Relaxed structures: Na2Cu2TeO6

One point defect at a time was put into Na2Cu2TeO6: Cu vacancy; Na-on-Cu antisite; H interstitial. The perfect cell has 33 atoms. Its lattice was held, and the atoms relaxed.

A neutral Cu vacancy in Na2Cu2TeO6 (C2/m), 33-atom cell, spin-polarized, relaxed in PBEsol:
32
Lattice="0.3932 -4.324 5.4417 0.3932 4.324 5.4417 -8.6996 -4.324 -0.0189" pbc="T T T"
O -4.666 -2.93 1.523
O -1.882 -1.506 1.613
O -8.176 -4.446 1.814
Cu -7.053 -5.673 2.705
Cu -4.196 -1.46 2.723
Te -1.21 -0.033 2.717
O -5.93 -4.446 3.596
O -3.1 -0.01 3.556
O -3.67 -2.936 3.902
O -0.747 -1.512 3.898
O -0.741 1.394 3.906
O -6.48 -1.102 4.063
Na -5.576 -2.732 5.309
Na -2.507 -1.707 5.435
Na -2.507 1.525 5.435
Na 0.368 2.721 5.397
Na -8.137 -7.056 5.543
Na -5.381 -5.927 5.473
O -7.233 -5.426 6.789
O -1.343 -2.936 6.969
O -4.266 -1.512 6.973
O -7.244 -2.736 7.078
O -4.787 -4.289 7.294
O -1.913 -0.01 7.315
Te -6.66 -4.309 8.147
Cu -3.735 -2.927 8.143
Cu -0.818 -1.46 8.148
Te -3.804 -0.033 8.154
Cu -0.885 1.397 8.17
O 0.167 0.035 9.019
O -6.076 -2.736 9.216
O -3.132 -1.506 9.258

A neutral Na-on-Cu antisite in Na2Cu2TeO6 (C2/m), 33-atom cell, spin-polarized, relaxed in PBEsol:
33
Lattice="0.3932 -4.324 5.4417 0.3932 4.324 5.4417 -8.6996 -4.324 -0.0189" pbc="T T T"
O -4.76 -2.936 1.586
O -1.899 -1.479 1.566
O -8.185 -4.491 1.781
Cu -7.053 -5.716 2.705
Na -7.053 -2.884 2.705
Cu -4.176 -1.452 2.732
Te -1.251 -0.053 2.7
O -5.922 -4.491 3.63
O -3.066 -0.021 3.582
O -0.647 1.388 3.843
O -3.663 -2.935 3.912
O -0.729 -1.473 3.893
O -6.496 -1.172 4.031
Na -8.248 -6.994 5.433
Na -5.465 -2.67 5.419
Na -2.507 -1.672 5.435
Na -2.507 1.519 5.435
Na 0.328 2.767 5.42
Na -5.341 -5.881 5.451
O -7.217 -5.496 6.821
O -1.35 -2.935 6.959
O -7.226 -2.76 7.047
O -4.284 -1.473 6.978
O -4.818 -4.302 7.304
O -1.947 -0.021 7.289
Te -6.66 -4.3 8.147
Cu -0.837 -1.452 8.139
Cu -3.728 -2.927 8.159
Te -3.763 -0.053 8.171
Cu -0.892 1.397 8.154
O 0.198 0.022 9.009
O -6.094 -2.76 9.247
O -3.114 -1.479 9.305

A neutral H interstitial in Na2Cu2TeO6 (C2/m), 33-atom cell, spin-polarized, relaxed in PBEsol:
34
Lattice="0.3932 -4.324 5.4417 0.3932 4.324 5.4417 -8.6996 -4.324 -0.0189" pbc="T T T"
O -4.713 -2.919 1.537
O -1.906 -1.439 1.597
O -8.245 -4.374 1.755
Cu -6.861 -3.038 2.512
Cu -7.099 -5.671 2.708
Cu -4.112 -1.431 2.701
Te -1.268 0.006 2.726
Cu -1.289 -2.89 2.761
O -5.916 -4.307 3.593
O -3.089 0.006 3.614
O -3.576 -2.905 3.892
O -0.716 -1.423 3.908
O -0.705 1.418 3.905
O -6.407 -1.058 4.298
H -5.988 -0.358 4.852
Na -5.386 -5.872 5.443
Na -5.389 -2.815 5.447
Na -2.51 -1.603 5.442
Na -2.507 1.576 5.44
Na 0.376 -2.662 5.508
Na 0.31 2.684 5.484
O -7.201 -2.902 6.939
O -1.452 -2.881 7.012
O -4.291 -1.435 6.981
O -7.104 -5.777 7.141
O -1.918 0 7.303
O -4.845 -4.318 7.367
Te -6.677 -4.236 8.182
Cu -3.731 -2.897 8.165
Cu -0.849 -1.427 8.183
Te -3.727 -0.016 8.165
O 0.22 0.013 9.045
O -3.182 -1.434 9.345
O -6.156 -2.799 9.357
